Computed properties of NaAlSe2 (C2)

The starting structure is a calculated one from the Alexandria database (agm003624646).

Structure relaxed by r2SCAN in our DFT code. Also run on that structure: the hybrid HSE06 (VASP). Relaxed separately: PBEsol (our DFT code).

Computing times, on virtual CPUs of a shared AMD EPYC server
Method | k-points | One run
r2SCAN (our DFT code) | 5×5×4 | 1.8 min on 1 CPU
PBEsol (our DFT code) | 5×5×4 | 63 s on 1 CPU
SCAN (VASP) | 5×5×4 | not given
LMBJ (VASP) | 5×5×4 | not given
HSE06 (VASP) | 3×3×2 | not given
RS-DDH (our DFT code) | 3×3×2 | 91 s on 1 CPU
One run is the wall time to compute the 8-atom cell from scratch, at fixed geometry with those k-points, plus any analysis of its bands, orbitals and charges, which differs between methods. One run of RS-DDH (our DFT code) leaves out the run for its permittivity.

A review of the runs doubts the band gap and harmonic-mean electron mass from LMBJ (VASP), as the run may have ended in a false, metastable or unconverged electronic or spin state.

The crystal is monoclinic (C2). Its primitive cell in POSCAR format:
NaAlSe2
1.0
-7.0836 -0.0061 3.003
7.0836 -0.0061 3.003
0 6.9377 -0.0104
Na Al Se
2 2 4
Direct
0.9999 0.0001 0
0.2546 0.7454 0.5
0.7443 0.2557 0
0.2537 0.7463 0
0.0836 0.3986 0.8107
0.6014 0.9164 0.1893
0.3973 0.0852 0.8093
0.9148 0.6027 0.1907

Na has 4 Se at 2.94 to 2.97 Å; Al has 4 Se at 2.39 to 2.40 Å.

Property | r2SCAN | HSE06 | PBEsol
Band gap (eV) | 3.27 | 3.67 | 2.69
Formation energy (eV/atom) | −1.181 | n/a | −0.968
Volume per atom (Å³) | 36.90 | n/a | 36.69
Mean static permittivity | 4.5 | n/a | 4.8
Bulk modulus (GPa) | n/a | n/a | 11
Harmonic-mean electron mass (m_e) | 0.373 | n/a | 0.365

In r2SCAN the gap is indirect; the valence edge is mainly Se p; the conduction edge is mainly Na s and Se s. LMBJ in the program VASP disagrees on the harmonic-mean electron mass, giving 1.385 m_e. The hybrid RS-DDH in our DFT code disagrees on the band gap, giving 4.97 eV.

A sample of this composition has been made, with a cell that fits I4/mcm (quoted by Materials Cloud (n.d.)).

At 0 K, r2SCAN finds no imaginary vibration at the zone centre.